Relaxed structures: La3Al11

One point defect at a time was put into La3Al11: Al vacancy (12-fold site); Al vacancy (10-fold site); La vacancy (site 2 of 2). The perfect cell has 28 atoms. Its lattice was held, and the atoms relaxed.

La3Al11 (C2/m), relaxed in r2SCAN (VASP):
{"group": "C2/m", "cell": {"a": 13.863, "b": 10.07, "c": 4.43, "beta": 108.63}, "sites": [["Al", "2a", 0, 0, 0], ["Al", "4h", 0, 0.2163, 0.5], ["Al", "8j", 0.1354, 0.2256, 0.1355], ["Al", "8j", 0.166, 0.3666, 0.6662], ["La", "2b", 0, 0.5, 0], ["La", "4i", 0.1838, 0, 0.6839]]}

A neutral Al vacancy (12-fold site) in La3Al11 (C2/m), 28-atom cell, relaxed in r2SCAN (VASP):
{"group": "C2/m", "cell": {"a": 13.863, "b": 10.07, "c": 8.859, "beta": 108.63}, "sites": [["Al", "2c", 0, 0, 0.5], ["Al", "8j", 0.0007, 0.2217, 0.7448], ["Al", "8j", 0.1294, 0.2235, 0.0644], ["Al", "8j", 0.138, 0.2283, 0.569], ["Al", "8j", 0.1658, 0.3685, 0.331], ["Al", "8j", 0.1704, 0.367, 0.8371], ["La", "2b", 0, 0.5, 0], ["La", "2d", 0, 0.5, 0.5], ["La", "4i", 0.1824, 0, 0.3434], ["La", "4i", 0.1826, 0, 0.8387]]}

A neutral Al vacancy (12-fold site) in La3Al11 (C2/m), 28-atom cell, relaxed in PBEsol (VASP):
{"group": "C2/m", "cell": {"a": 13.757, "b": 10.036, "c": 8.81, "beta": 108.68}, "sites": [["Al", "2c", 0, 0, 0.5], ["Al", "8j", 0.001, 0.2187, 0.7426], ["Al", "8j", 0.1268, 0.2195, 0.0633], ["Al", "8j", 0.1401, 0.2291, 0.5699], ["Al", "8j", 0.1646, 0.3692, 0.3286], ["Al", "8j", 0.1707, 0.3673, 0.8392], ["La", "2b", 0, 0.5, 0], ["La", "2d", 0, 0.5, 0.5], ["La", "4i", 0.1826, 0, 0.838], ["La", "4i", 0.1834, 0, 0.3446]]}

A neutral Al vacancy (10-fold site) in La3Al11 (C2/m), 28-atom cell, relaxed in r2SCAN (VASP):
27
Lattice="2.2148 5.0348 -6.5683 2.2148 -5.0348 -6.5683 -8.8592 0 0" pbc="T T T"
La -2.209 -0.003 -10.708
La 2.211 0.078 -10.745
Al -4.425 1.379 -8.781
Al -4.434 -1.31 -8.746
Al -0.003 1.281 -8.729
Al 0.006 -1.412 -8.618
Al -2.19 2.769 -8.4
Al 2.191 2.773 -8.433
Al 2.227 -2.758 -8.278
Al -2.219 -2.763 -8.229
Al -4.43 -2.83 -6.568
La -6.589 0.043 -6.576
La -2.27 0.043 -6.56
Al -4.43 2.852 -6.568
Al 0 2.876 -6.568
Al -6.595 4.952 -6.571
Al -2.264 4.952 -6.566
Al -6.64 -2.763 -4.908
Al -2.227 -2.758 -4.858
Al -6.67 2.769 -4.737
Al -2.191 2.773 -4.704
Al -0.006 -1.412 -4.519
Al -4.425 -1.31 -4.39
Al 0.003 1.281 -4.407
Al -4.435 1.379 -4.356
La -6.65 -0.003 -2.428
La -2.211 0.078 -2.392

A neutral Al vacancy (10-fold site) in La3Al11 (C2/m), 28-atom cell, relaxed in PBEsol (VASP):
27
Lattice="2.2025 5.0178 -6.5162 2.2025 -5.0178 -6.5162 -8.8098 0 0" pbc="T T T"
La 2.198 0.071 -10.65
La -2.195 -0.007 -10.624
Al -4.404 -1.289 -8.666
Al -0.005 1.258 -8.656
Al -4.399 1.37 -8.717
Al 0.005 -1.403 -8.466
Al 2.173 2.771 -8.409
Al -2.174 2.764 -8.348
Al -2.203 -2.762 -8.166
Al 2.216 -2.754 -8.235
Al -4.405 -2.847 -6.516
La -6.549 0.052 -6.525
La -2.261 0.052 -6.508
Al -4.405 2.855 -6.516
Al 0 2.877 -6.516
Al -6.573 4.94 -6.524
Al -2.237 4.94 -6.508
Al -6.606 -2.762 -4.867
Al -2.216 -2.754 -4.797
Al -6.636 2.764 -4.685
Al -0.005 -1.403 -4.566
Al -2.173 2.771 -4.623
Al -4.406 -1.289 -4.367
Al 0.005 1.258 -4.376
Al -4.411 1.37 -4.316
La -6.615 -0.007 -2.409
La -2.198 0.071 -2.382

A neutral La vacancy (site 2 of 2) in La3Al11 (C2/m), 28-atom cell, relaxed in r2SCAN (VASP):
27
Lattice="2.2148 5.0348 -6.5683 2.2148 -5.0348 -6.5683 -8.8592 0 0" pbc="T T T"
Al -4.348 0 -13.08
Al -0.088 0 -13.074
La 2.218 0 -10.728
Al -4.379 -1.331 -8.751
Al -0.055 -1.326 -8.773
Al -4.379 1.331 -8.751
Al -0.055 1.326 -8.773
Al 2.219 -2.75 -8.379
Al 2.219 2.75 -8.379
Al -2.22 -2.814 -8.337
Al -2.22 2.814 -8.337
Al 0.023 -2.851 -6.581
La -2.211 0 -6.577
La 2.212 0 -6.578
Al 0.023 2.851 -6.581
Al -4.449 -2.931 -6.547
Al -4.449 2.931 -6.547
Al -2.253 -2.819 -4.758
Al -2.253 2.819 -4.758
Al -6.604 -2.814 -4.738
Al -6.604 2.814 -4.738
Al -4.421 -1.318 -4.416
Al -0.008 -1.341 -4.427
Al -4.421 1.318 -4.416
Al -0.008 1.341 -4.427
La -6.642 0 -2.465
La -2.217 0 -2.416

A neutral La vacancy (site 2 of 2) in La3Al11 (C2/m), 28-atom cell, relaxed in PBEsol (VASP):
27
Lattice="2.2025 5.0178 -6.5162 2.2025 -5.0178 -6.5162 -8.8098 0 0" pbc="T T T"
Al -4.336 0 -12.983
Al -0.075 0 -12.973
La 2.205 0 -10.64
Al -4.355 -1.316 -8.67
Al -0.054 -1.312 -8.691
Al -4.355 1.316 -8.67
Al -0.054 1.312 -8.691
Al -2.207 -2.809 -8.285
Al 2.207 -2.74 -8.327
Al 2.207 2.74 -8.327
Al -2.207 2.809 -8.285
Al -4.424 -2.943 -6.493
Al 0.023 -2.87 -6.527
La -2.2 0 -6.523
La 2.201 0 -6.526
Al -4.424 2.943 -6.493
Al 0.023 2.87 -6.527
Al -6.571 -2.803 -4.689
Al -2.237 -2.806 -4.709
Al -6.571 2.803 -4.689
Al -2.237 2.806 -4.709
Al -4.397 -1.304 -4.389
Al -0.007 -1.325 -4.399
Al -4.397 1.304 -4.389
Al -0.007 1.325 -4.399
La -6.606 0 -2.445
La -2.204 0 -2.402
